Tetragonal CaS2 from first principles

CaS2 was derived from CaO2 (I4/mmm) by replacing O by S.

How was it computed?
r2SCAN: meta-GGA DFT (our DFT code), gave the structure
PBE0@PBE: hybrid DFT (GPAW), at the r2SCAN geometry
PBE: plane-wave DFT (GPAW), relaxed for itself

Computing times, on virtual CPUs of a shared Intel Xeon (Granite Rapids) server
Method | k-points | One run
r2SCAN (our DFT code) | 10×10×10 | not given
r2SCAN (VASP) | 10×10×10 | not given
PBE (GPAW) | 10×10×10 | 2.6 min on 2 CPUs
TPSS (Quantum ESPRESSO) | 10×10×10 | not given
PBE0@PBE (GPAW) | 6×6×6 | 8.4 min on 2 CPUs
One run is the wall time to compute the 3-atom cell from scratch, at fixed geometry with those k-points, plus any analysis of its bands, orbitals and charges, which differs between methods.

The cell's proportions changed by 32% as it relaxed. A machine-learned potential finds that this structure, once disturbed, distorts and gains at least 11 meV per atom. The formation energy's elemental references include the S8 molecule. In r2SCAN, the valence edge lies off the points of symmetry and was only roughly located, which at times puts the hole mass 10% or more off.

What does the calculation predict?
Property | r2SCAN | PBE0@PBE | PBE
Band gap (eV) | 1.49 | 2.92 | 1.17
Formation energy (eV/atom) | −1.458 | n/a | −1.239
Volume per atom (Å³) | 24.27 | n/a | 26.56
Harmonic-mean electron mass (m_e) | 0.588 | n/a | 0.569
Harmonic-mean hole mass (m_e) | 0.78 | n/a | 0.80
Highest TO phonon at Γ (cm⁻¹) | n/a | n/a | 463

In r2SCAN the gap is indirect; the valence edge is mainly S p; the conduction edge is mainly S p and S s.

What is known of its stability?
At 0 K, PBE finds no imaginary vibration at the zone centre, though local-orbital PBE+D4 in the program CP2K finds it unstable, with imaginary vibration at the zone centre (down to 26i cm⁻¹).

Where are the atoms?
The crystal is tetragonal (I4/mmm). Its primitive cell in fractional coordinates:
a, b, c = 5.688, 5.688, 5.688 Å; α, β, γ = 140.83°, 140.83°, 56.59°
S 0.8928 0.8928 0
S 0.1072 0.1072 0
Ca 0.5 0.5 0

Ca has 8 S at 2.90 Å.